Relaxed structures: Hf2Pt2Se3S5

Biaxial strain was applied to a sheet of Hf2Pt2Se3S5 in its plane. Positive strain is tensile. Only the atoms relaxed in the strained cells.

A sheet of Hf2Pt2Se3S5, relaxed in PBEsol (VASP):
12
Lattice="3.6199 0 0 0 11.9919 0 0 0 16.2881" pbc="T T F"
Se 0 3.845 6.553
S 1.81 7.001 6.593
S 1.81 0.788 6.789
Se 0 9.924 6.855
Hf 0 6.044 8.066
Pt 0 0.015 8.182
Hf 1.81 2.842 8.229
Pt 1.81 8.851 8.171
S 1.81 5.022 9.515
Se 1.81 10.939 9.511
S 0 8.057 9.559
S 0 1.918 9.706

A sheet of Hf2Pt2Se3S5, +0.75% biaxial strain in its plane, relaxed in PBEsol (VASP):
12
Lattice="3.6471 0 0 0 12.0811 0 0 0 16.2881" pbc="T T F"
Se 0 3.874 6.56
S 1.824 7.054 6.611
S 1.824 0.796 6.812
Se 0 10 6.864
Hf 0 6.08 8.064
Pt 0 0.009 8.185
Hf 1.824 2.872 8.232
Pt 1.824 8.924 8.167
S 1.824 5.059 9.509
S 0 8.117 9.535
Se 1.824 11.018 9.501
S 0 1.929 9.688

A sheet of Hf2Pt2Se3S5, +1.5% biaxial strain in its plane, relaxed in PBEsol (VASP):
12
Lattice="3.6743 0 0 0 12.1711 0 0 0 16.2881" pbc="T T F"
Se 0 3.904 6.569
S 1.837 7.107 6.629
S 1.837 0.805 6.835
Se 0 10.077 6.873
Hf 0 6.117 8.063
Pt 0 0.002 8.188
Hf 1.837 2.903 8.236
Pt 1.837 8.997 8.162
S 1.837 5.095 9.503
S 0 8.177 9.512
Se 1.837 11.098 9.489
S 0 1.94 9.669

A sheet of Hf2Pt2Se3S5, +3% biaxial strain in its plane, relaxed in PBEsol (VASP):
12
Lattice="3.7286 0 0 0 12.3509 0 0 0 16.2881" pbc="T T F"
Se 0 3.97 6.582
S 1.864 7.213 6.677
S 1.864 0.82 6.874
Se 0 10.228 6.89
Hf 0 6.188 8.07
Hf 1.864 2.961 8.235
Pt 1.864 9.146 8.156
Pt 0 12.339 8.189
S 1.864 5.16 9.495
S 0 8.3 9.468
Se 1.864 11.262 9.466
S 0 1.962 9.625
